Relaxed structures from a DFT study of Y on Si's site in Si (Fd-3m); Y relaxed off the site

They can include metastable forms, forms that only their symmetry keeps from distorting, and reference structures, such as a clean host or a free molecule. Many lattices were held, and may come from another functional.

A supercell with the defect (63 Si and 1 Y atoms, charge -1), relaxed in r2SCAN:
64
Lattice="0 0 10.8796 0 -10.8796 0 10.8796 0 0" pbc="T T T"
Si 3.401 -7.461 0.643
Si 3.433 -2.072 0.627
Si 8.822 -2.041 0.643
Si 6.128 -10.199 0.686
Si 8.849 -7.488 0.694
Si 0.68 -4.766 0.686
Si 6.144 -4.783 0.692
Y 1.175 -10.694 1.185
Si 4.761 -8.812 2.015
Si 2.039 -6.135 2.045
Si 7.495 -6.134 2.044
Si 4.773 -3.412 2.03
Si 10.173 -3.4 2.015
Si 7.496 -0.677 2.045
Si 10.187 -8.825 2.055
Si 2.838 -1.477 2.844
Si 8.821 -10.155 3.408
Si 3.434 -10.139 3.44
Si 0.636 -7.46 3.408
Si 6.119 -7.478 3.409
Si 3.386 -4.754 3.393
Si 8.839 -4.758 3.409
Si 0.62 -2.073 3.44
Si 6.115 -2.026 3.393
Si 2.009 -8.812 4.767
Si 7.462 -8.842 4.785
Si 4.749 -6.113 4.755
Si 10.203 -6.101 4.785
Si 2.024 -3.412 4.779
Si 7.474 -3.388 4.755
Si 4.773 -0.663 4.779
Si 10.173 -0.648 4.767
Si 0.68 -10.199 6.134
Si 3.403 -7.478 6.125
Si 8.837 -7.476 6.122
Si 6.114 -4.753 6.12
Si 3.387 -2.026 6.122
Si 8.839 -2.042 6.125
Si 6.144 -10.204 6.151
Si 0.685 -4.784 6.151
Si 4.778 -8.842 7.468
Si 10.196 -8.835 7.492
Si 2.038 -6.135 7.502
Si 7.477 -6.116 7.483
Si 4.749 -3.388 7.48
Si 10.203 -3.417 7.468
Si 2.039 -0.678 7.503
Si 7.496 -0.677 7.502
Si 3.402 -10.155 8.828
Si 6.116 -7.476 8.843
Si 3.403 -4.758 8.845
Si 8.837 -4.755 8.843
Si 0.637 -2.041 8.828
Si 6.119 -2.042 8.845
Si 8.85 -10.207 8.856
Si 0.689 -7.489 8.857
Si 2.049 -8.828 10.195
Si 7.485 -8.835 10.202
Si 4.778 -6.101 10.209
Si 10.196 -6.124 10.202
Si 2.009 -3.4 10.179
Si 7.462 -3.417 10.209
Si 10.188 -0.688 10.194
Si 4.761 -0.648 10.179

A supercell with the defect (215 Si and 1 Y atoms, charge -1), relaxed in r2SCAN:
216
Lattice="0 0 16.3194 0 -16.3194 0 16.3194 0 0" pbc="T T T"
Si 3.413 -12.884 0.64
Si 3.441 -2.081 0.63
Si 14.244 -2.053 0.64
Si 6.125 -15.638 0.682
Si 11.564 -15.64 0.68
Si 8.841 -12.919 0.68
Si 14.297 -12.937 0.694
Si 0.681 -10.204 0.68
Si 6.136 -10.182 0.68
Si 11.565 -10.205 0.684
Si 3.4 -7.48 0.678
Si 8.851 -7.491 0.681
Si 14.279 -7.481 0.68
Si 0.678 -4.765 0.682
Si 6.148 -4.788 0.683
Si 11.542 -4.776 0.68
Si 8.84 -2.04 0.678
Y 1.202 -16.161 1.086
Si 10.202 -14.279 2.04
Si 15.649 -14.289 2.045
Si 4.761 -14.248 2.008
Si 2.036 -11.569 2.04
Si 7.482 -11.556 2.041
Si 12.928 -11.568 2.032
Si 4.76 -8.837 2.04
Si 10.206 -8.847 2.04
Si 15.638 -8.842 2.04
Si 2.04 -6.125 2.044
Si 7.498 -6.138 2.042
Si 12.916 -6.122 2.041
Si 4.779 -3.419 2.031
Si 10.197 -3.4 2.04
Si 15.607 -3.401 2.008
Si 7.485 -0.68 2.044
Si 12.929 -0.676 2.04
Si 2.821 -1.461 2.838
Si 3.432 -15.573 3.432
Si 8.84 -15.635 3.401
Si 14.263 -15.599 3.402
Si 0.64 -12.903 3.402
Si 6.119 -12.917 3.401
Si 11.561 -12.917 3.399
Si 3.393 -10.2 3.394
Si 8.842 -10.198 3.401
Si 14.277 -10.201 3.399
Si 0.676 -7.481 3.401
Si 6.119 -7.478 3.4
Si 11.558 -7.482 3.401
Si 3.392 -4.756 3.396
Si 8.838 -4.759 3.4
Si 14.276 -4.76 3.401
Si 0.614 -2.072 3.431
Si 6.116 -2.032 3.396
Si 11.56 -2.033 3.394
Si 2.01 -14.25 4.764
Si 7.482 -14.276 4.765
Si 12.898 -14.281 4.775
Si 4.755 -11.556 4.758
Si 10.202 -11.557 4.76
Si 15.641 -11.538 4.775
Si 2.039 -8.837 4.761
Si 7.478 -8.839 4.76
Si 12.917 -8.842 4.76
Si 4.753 -6.116 4.756
Si 10.199 -6.118 4.76
Si 15.636 -6.122 4.765
Si 2.019 -3.414 4.773
Si 7.476 -3.393 4.756
Si 12.916 -3.395 4.758
Si 4.774 -0.659 4.773
Si 10.197 -0.679 4.761
Si 15.61 -0.65 4.764
Si 0.681 -15.641 6.123
Si 6.151 -15.637 6.146
Si 11.548 -15.639 6.131
Si 3.401 -12.918 6.122
Si 8.842 -12.916 6.118
Si 14.277 -12.917 6.116
Si 0.679 -10.188 6.131
Si 6.119 -10.2 6.119
Si 11.56 -10.2 6.12
Si 3.399 -7.478 6.12
Si 8.838 -7.478 6.119
Si 14.276 -7.482 6.118
Si 0.678 -4.791 6.146
Si 6.113 -4.753 6.116
Si 11.56 -4.759 6.119
Si 3.394 -2.034 6.109
Si 8.838 -2.039 6.12
Si 14.278 -2.041 6.122
Si 4.765 -14.278 7.482
Si 10.194 -14.279 7.485
Si 15.636 -14.276 7.478
Si 2.04 -11.555 7.483
Si 7.479 -11.559 7.479
Si 12.919 -11.559 7.481
Si 4.759 -8.837 7.478
Si 10.198 -8.838 7.479
Si 15.639 -8.834 7.485
Si 2.04 -6.135 7.498
Si 7.475 -6.115 7.476
Si 12.919 -6.119 7.479
Si 4.751 -3.391 7.477
Si 10.197 -3.399 7.478
Si 15.638 -3.405 7.482
Si 2.042 -0.682 7.484
Si 7.495 -0.68 7.498
Si 12.915 -0.68 7.483
Si 3.401 -15.636 8.839
Si 8.849 -15.639 8.847
Si 14.279 -15.639 8.84
Si 0.68 -12.919 8.84
Si 6.119 -12.917 8.841
Si 11.559 -12.919 8.839
Si 3.402 -10.196 8.84
Si 8.839 -10.199 8.839
Si 14.279 -10.199 8.839
Si 0.68 -7.489 8.847
Si 6.119 -7.477 8.838
Si 11.559 -7.479 8.839
Si 3.398 -4.756 8.839
Si 8.837 -4.759 8.838
Si 14.277 -4.759 8.841
Si 0.677 -2.041 8.839
Si 6.116 -2.038 8.839
Si 11.556 -2.042 8.84
Si 2.039 -14.278 10.201
Si 7.488 -14.278 10.193
Si 12.918 -14.278 10.201
Si 4.76 -11.555 10.2
Si 10.2 -11.558 10.2
Si 15.638 -11.558 10.201
Si 2.039 -8.839 10.203
Si 7.478 -8.837 10.198
Si 12.918 -8.84 10.2
Si 4.758 -6.114 10.198
Si 10.197 -6.118 10.198
Si 15.638 -6.128 10.193
Si 2.038 -3.398 10.2
Si 7.474 -3.398 10.198
Si 12.915 -3.4 10.2
Si 4.758 -0.678 10.2
Si 10.199 -0.679 10.203
Si 15.638 -0.679 10.201
Si 6.133 -15.638 11.545
Si 0.678 -4.774 11.545
Si 0.679 -15.638 11.562
Si 11.557 -15.642 11.556
Si 3.401 -12.915 11.557
Si 8.842 -12.919 11.559
Si 14.281 -12.921 11.561
Si 0.682 -10.197 11.556
Si 6.121 -10.198 11.559
Si 11.56 -10.2 11.56
Si 3.401 -7.477 11.558
Si 8.838 -7.478 11.559
Si 14.279 -7.482 11.559
Si 6.117 -4.757 11.561
Si 11.558 -4.761 11.559
Si 3.39 -2.03 11.565
Si 8.836 -2.042 11.558
Si 14.275 -2.041 11.557
Si 4.78 -14.278 12.894
Si 10.201 -14.278 12.92
Si 15.639 -14.279 12.925
Si 2.034 -11.553 12.914
Si 7.482 -11.558 12.919
Si 12.92 -11.56 12.922
Si 4.759 -8.836 12.916
Si 10.199 -8.839 12.918
Si 15.638 -8.841 12.92
Si 2.039 -6.119 12.92
Si 7.477 -6.117 12.919
Si 12.918 -6.122 12.919
Si 4.753 -3.393 12.919
Si 10.196 -3.399 12.916
Si 15.638 -3.42 12.894
Si 2.032 -0.672 12.934
Si 7.479 -0.679 12.92
Si 12.913 -0.674 12.914
Si 3.403 -15.591 14.257
Si 8.84 -15.639 14.279
Si 14.27 -15.643 14.271
Si 0.683 -12.91 14.271
Si 6.119 -12.914 14.276
Si 11.563 -12.922 14.284
Si 3.401 -10.195 14.274
Si 8.841 -10.198 14.279
Si 14.282 -10.203 14.284
Si 0.679 -7.48 14.279
Si 6.117 -7.479 14.277
Si 11.558 -7.481 14.279
Si 3.399 -4.755 14.282
Si 8.839 -4.758 14.277
Si 14.274 -4.759 14.276
Si 0.631 -2.043 14.257
Si 6.115 -2.039 14.281
Si 11.555 -2.041 14.274
Si 7.478 -14.275 15.637
Si 12.928 -14.278 15.643
Si 2.063 -14.224 15.607
Si 10.201 -11.558 15.64
Si 15.638 -11.567 15.643
Si 4.783 -11.526 15.638
Si 2.039 -8.84 15.639
Si 7.487 -8.83 15.639
Si 12.918 -8.841 15.64
Si 4.762 -6.118 15.641
Si 10.19 -6.127 15.638
Si 15.635 -6.119 15.637
Si 2.004 -3.395 15.618
Si 7.478 -3.402 15.641
Si 12.886 -3.423 15.638
Si 10.2 -0.679 15.639
Si 15.584 -0.703 15.607
Si 4.755 -0.644 15.618

A supercell with the defect (63 Si and 1 Y atoms, charge -1), relaxed in HSE06 with r2SCAN's correction to the forces for the k-mesh:
64
Lattice="0 0 10.8634 0 -10.8634 0 10.8634 0 0" pbc="T T T"
Si 3.394 -7.449 0.629
Si 3.43 -2.072 0.615
Si 8.807 -2.036 0.629
Si 6.117 -10.183 0.675
Si 8.838 -7.48 0.683
Si 0.678 -4.759 0.675
Si 6.139 -4.781 0.679
Y 1.185 -10.691 1.183
Si 4.75 -8.795 2.003
Si 10.177 -8.819 2.037
Si 2.032 -6.125 2.034
Si 7.485 -6.127 2.035
Si 4.768 -3.41 2.015
Si 10.153 -3.392 2.003
Si 7.482 -0.674 2.034
Si 2.841 -1.483 2.843
Si 3.43 -10.123 3.428
Si 8.807 -10.137 3.392
Si 6.107 -7.466 3.394
Si 0.632 -7.449 3.392
Si 3.378 -4.742 3.375
Si 8.824 -4.749 3.394
Si 0.617 -2.072 3.428
Si 6.1 -2.02 3.375
Si 4.736 -6.098 4.738
Si 7.456 -3.378 4.738
Si 2.001 -8.795 4.752
Si 7.447 -8.825 4.769
Si 10.183 -6.089 4.769
Si 2.013 -3.41 4.77
Si 4.768 -0.655 4.77
Si 10.153 -0.643 4.752
Si 0.678 -10.183 6.115
Si 6.139 -10.187 6.137
Si 3.396 -7.466 6.105
Si 8.822 -7.464 6.103
Si 0.681 -4.781 6.137
Si 6.102 -4.744 6.1
Si 3.378 -2.02 6.098
Si 8.824 -2.038 6.105
Si 4.767 -8.825 7.449
Si 10.183 -3.409 7.449
Si 10.177 -8.819 7.472
Si 2.033 -6.127 7.487
Si 7.462 -6.104 7.464
Si 4.736 -3.378 7.458
Si 2.032 -0.674 7.484
Si 7.485 -0.675 7.487
Si 8.838 -10.191 8.836
Si 3.394 -10.137 8.805
Si 0.685 -7.48 8.836
Si 6.105 -7.464 8.82
Si 3.396 -4.749 8.821
Si 8.822 -4.747 8.82
Si 0.632 -2.036 8.805
Si 6.107 -2.038 8.821
Si 2.035 -8.819 10.179
Si 7.47 -8.819 10.179
Si 4.767 -6.089 10.185
Si 10.177 -6.112 10.179
Si 2.001 -3.392 10.155
Si 7.447 -3.409 10.185
Si 10.177 -0.677 10.179
Si 4.75 -0.643 10.155

A supercell with the defect (63 Si and 1 Y atoms, charge -1), relaxed in PBEsol with r2SCAN's correction to the forces for the k-mesh:
64
Lattice="0 0 10.8716 0 -10.8716 0 10.8716 0 0" pbc="T T T"
Si 3.383 -7.485 0.623
Si 3.396 -2.002 0.603
Si 8.878 -1.962 0.608
Si 6.126 -10.177 0.669
Si 8.834 -7.45 0.658
Si 0.69 -4.766 0.672
Si 6.14 -4.756 0.681
Y 0.908 -0.146 1.386
Si 10.245 -8.782 1.944
Si 4.761 -8.792 2.006
Si 2.053 -6.13 2.032
Si 7.475 -6.123 2.036
Si 4.753 -3.366 2.005
Si 10.173 -3.387 1.994
Si 7.512 -0.647 2.024
Si 2.885 -1.539 2.894
Si 8.865 -10.105 3.342
Si 3.378 -10.118 3.368
Si 6.126 -7.483 3.402
Si 0.641 -7.443 3.383
Si 3.402 -4.745 3.369
Si 8.819 -4.736 3.377
Si 6.113 -1.992 3.362
Si 0.64 -2.18 3.505
Si 4.758 -6.101 4.738
Si 7.46 -3.363 4.725
Si 4.749 -0.622 4.728
Si 10.19 -0.632 4.725
Si 2.005 -8.789 4.753
Si 7.491 -8.825 4.772
Si 10.198 -6.07 4.751
Si 2.065 -3.475 4.846
Si 0.691 -10.187 6.117
Si 6.122 -10.171 6.115
Si 3.398 -7.455 6.107
Si 8.851 -7.439 6.1
Si 6.115 -4.734 6.099
Si 3.409 -2.003 6.106
Si 8.839 -2.022 6.076
Si 0.689 -4.833 6.191
Si 10.19 -3.399 7.435
Si 7.453 -0.688 7.448
Si 4.745 -8.823 7.464
Si 10.195 -8.81 7.469
Si 7.468 -6.1 7.463
Si 4.747 -3.382 7.47
Si 2.05 -0.667 7.493
Si 2.023 -6.202 7.562
Si 8.775 -10.161 8.763
Si 6.093 -7.45 8.817
Si 3.382 -4.746 8.826
Si 8.845 -4.747 8.812
Si 6.127 -2.051 8.84
Si 0.63 -2.022 8.799
Si 3.368 -10.126 8.853
Si 0.719 -7.605 8.951
Si 4.765 -0.634 10.148
Si 10.196 -0.559 10.078
Si 7.462 -8.802 10.174
Si 4.754 -6.081 10.191
Si 10.207 -6.118 10.165
Si 1.997 -3.373 10.164
Si 7.506 -3.396 10.202
Si 1.96 -9.028 10.406

A supercell with the defect (63 Si and 1 Y atoms, charge -1), relaxed in PBEsol with r2SCAN's correction to the forces for the k-mesh:
64
Lattice="0 0 10.8716 0 -10.8716 0 10.8716 0 0" pbc="T T T"
Si 3.38 -7.467 0.622
Si 3.422 -2.063 0.621
Si 8.826 -2.021 0.622
Si 6.124 -10.192 0.678
Si 8.845 -7.486 0.677
Si 0.679 -4.765 0.678
Si 6.146 -4.787 0.678
Y 1.232 -10.745 1.231
Si 10.211 -8.852 1.988
Si 4.748 -8.803 1.998
Si 2.033 -6.136 2.035
Si 7.493 -6.134 2.038
Si 4.771 -3.412 2.017
Si 10.162 -3.389 1.998
Si 7.495 -0.674 2.035
Si 2.894 -1.535 2.896
Si 3.422 -10.135 3.42
Si 8.826 -10.136 3.379
Si 0.624 -7.467 3.379
Si 6.107 -7.473 3.394
Si 3.379 -4.748 3.377
Si 8.832 -4.748 3.394
Si 0.623 -2.063 3.42
Si 6.107 -2.02 3.377
Si 1.997 -8.803 4.75
Si 4.739 -6.104 4.741
Si 7.463 -3.38 4.741
Si 10.162 -0.638 4.75
Si 7.455 -8.833 4.765
Si 10.192 -6.096 4.765
Si 2.015 -3.412 4.773
Si 4.771 -0.656 4.773
Si 0.679 -10.192 6.122
Si 6.146 -10.192 6.144
Si 3.396 -7.473 6.105
Si 8.824 -7.465 6.101
Si 0.68 -4.787 6.144
Si 6.105 -4.746 6.104
Si 3.379 -2.02 6.105
Si 8.832 -2.037 6.105
Si 4.763 -8.833 7.456
Si 10.181 -8.822 7.471
Si 2.036 -6.134 7.495
Si 7.466 -6.107 7.467
Si 4.739 -3.38 7.464
Si 10.192 -3.404 7.456
Si 2.033 -0.674 7.497
Si 7.493 -0.677 7.495
Si 8.845 -10.191 8.843
Si 3.38 -10.136 8.825
Si 0.678 -7.486 8.843
Si 6.103 -7.465 8.823
Si 3.396 -4.748 8.83
Si 8.824 -4.744 8.823
Si 0.624 -2.021 8.825
Si 6.107 -2.037 8.83
Si 1.986 -8.852 10.213
Si 7.469 -8.822 10.183
Si 4.763 -6.096 10.193
Si 10.181 -6.11 10.183
Si 1.997 -3.389 10.164
Si 7.455 -3.404 10.193
Si 4.748 -0.638 10.164
Si 10.211 -0.627 10.213
